Relaxed structures: V2MnAl

Superlattices of V2MnAl and V2CrAl were built with (001) interfaces. Each has n planes of Mn and then n of Cr, and n was varied. Each stands free: its atoms and lattice relaxed, so the two kinds of layer share one in-plane lattice. The two pure crystals are given unstrained, in the same structure.

V2MnAl (P42/mmc), relaxed in PBEsol (VASP):
{"group": "P4_2/mmc", "cell": {"a": 4.61, "c": 4.683}, "sites": [["Al", "2c", 0, 0.5, 0], ["Mn", "2f", 0.5, 0.5, 0.25], ["V", "4j", 0, 0.2507, 0.5]]}

V4MnCrAl2 (P-4m2), 1 + 1 superlattice, relaxed in PBEsol (VASP):
{"group": "P-4m2", "cell": {"a": 4.63, "c": 4.706}, "sites": [["Al", "2g", 0, 0.5, 0.7496], ["Cr", "1b", 0.5, 0.5, 0], ["Mn", "1c", 0.5, 0.5, 0.5], ["V", "4j", 0, 0.2537, 0.2499]]}

V4MnCrAl2 (Pmmm), 2 + 2 superlattice, relaxed in PBEsol (VASP):
{"group": "Pmmm", "cell": {"a": 4.623, "b": 4.626, "c": 9.432}, "sites": [["Al", "1e", 0, 0.5, 0], ["Al", "1g", 0, 0.5, 0.5], ["Al", "2s", 0.5, 0, 0.2489], ["Cr", "2t", 0.5, 0.5, 0.3726], ["Mn", "2t", 0.5, 0.5, 0.1254], ["V", "2i", 0.2521, 0, 0], ["V", "2j", 0.2591, 0, 0.5], ["V", "4u", 0, 0.254, 0.2484]]}

V2CrAl (P42/mmc), relaxed in PBEsol (VASP):
{"group": "P4_2/mmc", "cell": {"a": 4.636, "c": 4.763}, "sites": [["Al", "2c", 0, 0.5, 0], ["Cr", "2f", 0.5, 0.5, 0.25], ["V", "4j", 0, 0.26, 0.5]]}
